Relaxed structures: GdNi4As2

Films of GdNi4As2 with (100) faces were cut to different thicknesses. Each has the bulk's composition, and bare surfaces. The in-plane lattice was held at the bulk's, and all atoms relaxed.

The (100) surface of GdNi4As2 (P42/mnm), 3.6 Å film, spin-polarized, relaxed in PBEsol:
7
Lattice="7.1781 0 0 0 3.7266 0 0 0 16.1301" pbc="T T F"
As 5.409 1.863 6.597
Ni 4.264 0 7.134
Ni 2.611 1.863 7.401
Gd 0 0 8.065
Ni 4.567 1.863 8.729
Ni 2.914 0 8.996
As 1.769 1.863 9.533

The (100) surface of GdNi4As2 (P42/mnm), 7.2 Å film, spin-polarized, relaxed in PBEsol:
14
Lattice="7.1781 0 0 0 3.7266 0 0 0 19.7192" pbc="T T F"
As 5.227 1.863 6.456
Ni 4.203 0 7.178
Ni 2.698 1.863 7.557
Gd 7.148 0 7.875
Ni 4.781 1.863 8.792
Ni 3.04 0 9.267
As 1.615 1.863 9.533
As 5.204 0 10.186
Ni 6.629 1.863 10.453
Ni 1.192 0 10.928
Gd 3.559 1.863 11.844
Ni 6.287 0 12.162
Ni 0.614 1.863 12.541
As 1.638 0 13.263

The (100) surface of GdNi4As2 (P42/mnm), 10.8 Å film, spin-polarized, relaxed in PBEsol:
21
Lattice="7.1781 0 0 0 3.7266 0 0 0 23.3082" pbc="T T F"
As 5.152 1.863 6.42
Ni 4.165 0 7.192
Ni 2.651 1.863 7.594
Gd 7.129 0 7.848
Ni 4.791 1.863 8.761
Ni 2.968 0 9.263
As 1.528 1.863 9.565
As 5.226 0 10.115
Ni 6.584 1.863 10.56
Ni 1.084 0 10.983
Gd 3.589 1.863 11.654
Ni 6.094 0 12.325
Ni 0.594 1.863 12.748
As 1.952 0 13.193
As 5.65 1.863 13.743
Ni 4.21 0 14.045
Ni 2.387 1.863 14.547
Gd 0.05 0 15.46
Ni 4.527 1.863 15.714
Ni 3.013 0 16.116
As 2.026 1.863 16.888
